Relaxed structures: KO3I

Films of KO3I were cut with (010) or (100) faces. Each has the bulk's composition, and bare surfaces. The in-plane lattice was held at the bulk's, and all atoms relaxed.

The (100) surface of KO3I (P21/m), 8.3 Å film, relaxed in PBEsol (VASP):
20
Lattice="7.1861 0 0 0 6.3703 0 0 0 20.4438" pbc="T T F"
O 6.883 4.778 6.276
K 5.346 1.593 6.969
O 3.083 0.201 7.822
O 3.083 2.984 7.822
I 0.356 4.778 7.952
I 2.023 1.593 8.324
O 6.636 3.335 8.646
O 6.636 6.221 8.646
K 4.245 4.778 9.488
O 2.132 1.593 10.131
O 1.639 4.778 10.313
K 6.713 1.593 10.956
O 4.322 0.15 11.798
O 4.322 3.035 11.798
I 1.748 4.778 12.12
I 3.416 1.593 12.491
O 0.689 3.387 12.622
O 0.689 6.169 12.622
K 5.612 4.778 13.475
O 4.075 1.593 14.167
